Computed properties of Ti2TaIr (Ama2)

The starting structure is a calculated one from the Open Quantum Materials Database.

r2SCAN: meta-GGA DFT (VASP), gave the structure
HSE06: hybrid DFT (VASP), at the r2SCAN geometry
PBEsol: plane-wave DFT (VASP), relaxed for itself
RPA@r2SCAN: random-phase approximation (VASP), at the r2SCAN geometry

Computing times, on virtual CPUs of a shared AMD EPYC server
Method | k-points | One run
r2SCAN (VASP) | 7×7×7 | not given
r2SCAN (GPAW) | 7×7×7 | 2.8 min on 8 CPUs
PBEsol (VASP) | 7×7×7 | not given
SCAN (VASP) | 7×7×7 | not given
HSE06 (VASP) | 6×6×6 | not given
RPA@r2SCAN (VASP) | n/a | not given
One run is the wall time to compute the 8-atom cell from scratch, at fixed geometry with those k-points, plus any analysis of its bands, orbitals and charges, which differs between methods. HSE06 (VASP) takes its exact exchange from every second k-point along each axis. The RPA's time for a cell covers about twenty starts of its program, on the primitive cell and several k-meshes, which count as one run.

The RPA's numerical error is about 5 meV per atom in a crystal with a clear gap and 15 in one without, or at times three times that, so it doesn't resolve smaller differences. HSE06 tends to make a metal's bands too wide and its moments too large, so a GGA is often nearer to measurement. The density of states is a broadened average over interpolated bands, and can be 20% or more from the value at the Fermi level itself.

Property | Method and value
Formation energy (eV/atom) | r2SCAN gives −0.611, PBEsol gives −0.573, RPA@r2SCAN gives −0.532
Volume per atom (Å³) | r2SCAN gives 16.05, PBEsol gives 15.66
Density of states at E_F (states/eV per atom) | r2SCAN gives 0.93, HSE06 gives 0.52, PBEsol gives 1.00

It has no band gap in r2SCAN. It has none in HSE06 either.

At 0 K, the machine-learned potential PET-MAD-S 1.6 finds no imaginary vibration in a supercell of 64 atoms. In RPA@r2SCAN (VASP), at the r2SCAN geometry, another structure, of space group P4/mmm, lies 46 meV/atom higher. Between two structures, the frozen 4f shell of Ta can add up to 5 meV per atom for each 1% by which their volumes differ.

The crystal is orthorhombic (Ama2). Its primitive cell in fractional coordinates:
a, b, c = 5.051, 5.042, 5.042 Å; α, β, γ = 90.21°, 90°, 90°
Ti 0 0.9998 0.9998
Ti 0.5 0.9998 0.9998
Ti 0.25 0.495 0.2476
Ti 0.75 0.2476 0.495
Ta 0.25 0.4936 0.7468
Ta 0.75 0.7468 0.4936
Ir 0.25 0.9942 0.5012
Ir 0.75 0.5012 0.9942